Relaxed structures: MgCd2Zn4Te7

One point defect at a time was put into MgCd2Zn4Te7: Mg interstitial; O interstitial. The perfect cell has 42 atoms. Its lattice was held, and the atoms relaxed.

A neutral Mg interstitial in MgCd2Zn4Te7 (R3m), 42-atom cell, relaxed in HSE06:
43
Lattice="0 -7.7101 0 6.6771 3.855 0 -2.2257 1.285 25.6488" pbc="T T T"
Te 4.428 -2.667 1.023
Te 0.072 -2.501 1.023
Te 2.386 1.192 1.027
Zn 0.094 -5.194 1.887
Zn 2.302 -1.32 1.911
Zn 4.52 2.521 1.911
Te 0.057 -5.173 4.507
Te 2.286 -1.323 4.547
Te 4.515 2.537 4.547
Cd 2.283 -3.894 5.602
Cd 0.063 -0.03 5.602
Cd 4.509 -0.034 5.602
Te 2.282 -3.892 8.411
Te 0.06 -0.03 8.411
Te 4.513 -0.036 8.412
Zn 0.06 -2.602 9.224
Zn 4.509 -2.606 9.224
Zn 2.286 1.25 9.227
Te 0.059 -2.601 11.875
Te 4.508 -2.606 11.875
Te 2.282 1.252 11.878
Mg 0.054 -5.171 12.853
Mg 2.286 -1.318 12.855
Mg 4.51 2.534 12.855
Te 0.047 -5.167 15.633
Te 2.286 -1.317 15.634
Te 4.51 2.534 15.634
Zn 2.281 -3.892 16.443
Zn 0.06 -0.029 16.443
Zn 4.501 -0.029 16.482
Te 2.283 -3.895 19.089
Te 0.063 -0.029 19.089
Te 4.502 -0.029 19.133
Zn 0.08 -2.589 19.887
Zn 4.507 -2.63 19.887
Zn 2.265 1.262 19.935
Te 0.003 -2.633 22.537
Te 4.507 -2.541 22.537
Te 2.201 1.299 22.6
Cd 2.145 -1.368 23.694
Cd 4.483 2.681 23.694
Mg 0.057 -5.173 23.761
Cd 4.449 0.001 24.783

A neutral Mg interstitial in MgCd2Zn4Te7 (R3m), 42-atom cell, relaxed in PBEsol:
43
Lattice="0 -7.6227 0 6.6014 3.8113 0 -2.2005 1.2704 25.3686" pbc="T T T"
Te 4.364 -2.636 1.018
Te 0.064 -2.462 1.018
Te 2.354 1.182 1.033
Zn 0.074 -5.125 1.8
Zn 2.268 -1.302 1.896
Zn 4.462 2.498 1.896
Te 0.046 -5.108 4.403
Te 2.252 -1.306 4.491
Te 4.457 2.514 4.491
Cd 2.236 -3.856 5.529
Cd 0.056 -0.008 5.529
Cd 4.463 -0.036 5.532
Te 2.254 -3.849 8.307
Te 0.059 -0.027 8.307
Te 4.462 -0.035 8.309
Zn 0.059 -2.571 9.098
Zn 4.457 -2.576 9.098
Zn 2.26 1.236 9.103
Te 0.06 -2.571 11.717
Te 4.457 -2.578 11.717
Te 2.257 1.238 11.721
Mg 0.053 -5.112 12.721
Mg 2.262 -1.303 12.726
Mg 4.46 2.504 12.726
Te 0.051 -5.111 15.494
Te 2.265 -1.304 15.497
Te 4.463 2.502 15.497
Zn 2.259 -3.85 16.281
Zn 0.063 -0.032 16.281
Zn 4.457 -0.032 16.322
Te 2.262 -3.855 18.898
Te 0.069 -0.032 18.898
Te 4.462 -0.035 18.941
Zn 0.086 -2.561 19.678
Zn 4.462 -2.605 19.678
Zn 2.251 1.241 19.71
Te -0.014 -2.609 22.299
Te 4.453 -2.495 22.299
Te 2.209 1.266 22.341
Mg 0.092 -5.135 23.531
Cd 2.104 -1.362 23.471
Cd 4.432 2.67 23.471
Cd 4.401 0 24.476

A neutral Mg interstitial in MgCd2Zn4Te7 (R3m), 42-atom cell, relaxed in r2SCAN:
43
Lattice="0 -7.6866 0 6.6568 3.8433 0 -2.2189 1.2811 25.5745" pbc="T T T"
Te 4.403 -2.667 1.031
Te 0.073 -2.479 1.031
Te 2.389 1.183 1.024
Zn 0.094 -5.179 1.833
Zn 2.296 -1.312 1.913
Zn 4.503 2.511 1.913
Te 0.052 -5.154 4.451
Te 2.275 -1.316 4.53
Te 4.497 2.531 4.53
Cd 2.262 -3.886 5.583
Cd 0.058 -0.016 5.583
Cd 4.502 -0.037 5.587
Te 2.273 -3.88 8.39
Te 0.059 -0.028 8.39
Te 4.5 -0.036 8.393
Zn 0.059 -2.593 9.195
Zn 4.495 -2.598 9.195
Zn 2.279 1.247 9.198
Te 0.061 -2.593 11.834
Te 4.495 -2.6 11.834
Te 2.276 1.248 11.838
Mg 0.054 -5.155 12.819
Mg 2.281 -1.314 12.822
Mg 4.497 2.525 12.822
Te 0.05 -5.153 15.6
Te 2.283 -1.315 15.602
Te 4.499 2.524 15.602
Zn 2.277 -3.882 16.403
Zn 0.063 -0.031 16.403
Zn 4.492 -0.031 16.446
Te 2.279 -3.885 19.036
Te 0.067 -0.031 19.036
Te 4.493 -0.032 19.083
Zn 0.084 -2.582 19.827
Zn 4.497 -2.625 19.827
Zn 2.263 1.256 19.872
Te 0.002 -2.623 22.465
Te 4.492 -2.534 22.465
Te 2.193 1.296 22.522
Cd 2.138 -1.363 23.644
Cd 4.468 2.674 23.644
Mg 0.055 -5.156 23.696
Cd 4.427 0.006 24.7

A neutral O interstitial in MgCd2Zn4Te7 (R3m), 42-atom cell, relaxed in HSE06:
43
Lattice="0 -7.7101 0 6.6771 3.855 0 -2.2257 1.285 25.6488" pbc="T T T"
O 0.871 -5.629 0.625
Te 2.515 1.132 0.772
Te 4.223 -2.489 1.008
Te 6.504 1.462 1.008
Zn 4.368 -4.968 1.883
Zn 2.047 -1.278 1.883
Zn 6.339 -1.077 1.885
Te -0.076 -5.083 4.496
Te 2.129 -1.208 4.525
Te 4.348 2.635 4.525
Cd 2.13 -3.776 5.609
Cd -0.105 0.063 5.609
Cd 4.383 0.053 5.594
Te 2.189 -3.822 8.427
Te -0.036 0.035 8.427
Te 4.419 0.032 8.417
Zn -0.033 -2.538 9.259
Zn 4.419 -2.537 9.259
Zn 2.198 1.314 9.253
Te 0.002 -2.558 11.918
Te 4.453 -2.558 11.918
Te 2.233 1.294 11.912
Mg 0.011 -5.133 12.911
Mg 2.231 -1.275 12.922
Mg 4.457 2.58 12.922
Te 0.076 -5.171 15.702
Te 2.292 -1.307 15.714
Te 4.515 2.544 15.714
Zn 4.535 -0.035 16.543
Zn 2.295 -3.877 16.561
Zn 0.065 -0.029 16.561
Te 2.312 -3.892 19.218
Te 4.569 -0.054 19.195
Te 0.086 -0.037 19.218
Zn 2.347 1.228 19.975
Zn 0.092 -2.6 20.067
Zn 4.535 -2.615 20.067
Te 2.451 1.168 22.616
Te 0.125 -2.608 22.727
Te 4.559 -2.64 22.727
Cd 0.219 2.457 23.571
Cd 2.357 -1.334 23.856
Cd 4.571 2.501 23.856

A neutral O interstitial in MgCd2Zn4Te7 (R3m), 42-atom cell, relaxed in PBEsol:
43
Lattice="0 -7.6227 0 6.6014 3.8113 0 -2.2005 1.2704 25.3686" pbc="T T T"
O 0.798 -5.529 0.524
Te 2.456 1.136 0.752
Te 4.136 -2.432 1.006
Te 6.386 1.465 1.006
Zn 6.241 -1.049 1.844
Zn 4.266 -4.888 1.861
Zn 1.977 -1.231 1.861
Te -0.068 -5.029 4.413
Te 2.099 -1.189 4.466
Te 4.292 2.608 4.466
Cd 2.099 -3.729 5.545
Cd 4.341 0.048 5.516
Cd -0.111 0.067 5.545
Te 2.158 -3.775 8.329
Te -0.041 0.039 8.329
Te 4.366 0.033 8.31
Zn -0.04 -2.506 9.138
Zn 4.362 -2.504 9.138
Zn 2.17 1.301 9.127
Te -0.002 -2.526 11.763
Te 4.399 -2.527 11.763
Te 2.208 1.279 11.753
Mg 0.011 -5.075 12.781
Mg 2.202 -1.259 12.797
Mg 4.403 2.553 12.797
Te 0.096 -5.124 15.563
Te 2.283 -1.302 15.58
Te 4.481 2.505 15.58
Zn 2.286 -3.842 16.407
Zn 0.081 -0.039 16.407
Zn 4.505 -0.047 16.382
Te 2.3 -3.854 19.031
Te 4.536 -0.065 19.001
Te 0.098 -0.045 19.031
Zn 2.336 1.205 19.752
Zn 0.104 -2.579 19.864
Zn 4.498 -2.592 19.864
Te 2.459 1.134 22.359
Te 0.147 -2.588 22.489
Te 4.526 -2.625 22.489
Cd 0.252 2.409 23.306
Cd 2.355 -1.328 23.618
Cd 4.54 2.455 23.618

A neutral O interstitial in MgCd2Zn4Te7 (R3m), 42-atom cell, relaxed in r2SCAN:
43
Lattice="0 -7.6866 0 6.6568 3.8433 0 -2.2189 1.2811 25.5745" pbc="T T T"
O 0.824 -5.587 0.556
Te 2.476 1.146 0.775
Te 4.175 -2.465 1.015
Te 6.452 1.48 1.015
Zn 6.295 -1.059 1.847
Zn 4.315 -4.936 1.883
Zn 2.005 -1.249 1.883
Te -0.063 -5.075 4.439
Te 2.124 -1.206 4.507
Te 4.337 2.627 4.507
Cd 2.12 -3.768 5.596
Cd 4.386 0.043 5.567
Cd -0.103 0.068 5.596
Te 2.182 -3.811 8.409
Te -0.035 0.036 8.409
Te 4.408 0.03 8.391
Zn -0.034 -2.532 9.231
Zn 4.406 -2.528 9.231
Zn 2.194 1.309 9.225
Te 4.44 -2.55 11.878
Te 0.002 -2.55 11.878
Te 2.228 1.289 11.872
Mg 0.012 -5.118 12.878
Mg 2.225 -1.272 12.891
Mg 4.444 2.573 12.891
Te 0.086 -5.161 15.671
Te 2.294 -1.309 15.685
Te 4.511 2.531 15.685
Zn 2.297 -3.87 16.526
Zn 0.074 -0.034 16.526
Zn 4.532 -0.041 16.506
Te 4.565 -0.06 19.144
Te 2.315 -3.885 19.17
Te 0.095 -0.042 19.17
Zn 2.35 1.219 19.914
Zn 0.101 -2.598 20.011
Zn 4.531 -2.612 20.011
Te 2.457 1.157 22.541
Te 0.141 -2.603 22.657
Te 4.555 -2.644 22.657
Cd 0.229 2.443 23.503
Cd 2.371 -1.334 23.802
Cd 4.571 2.477 23.802
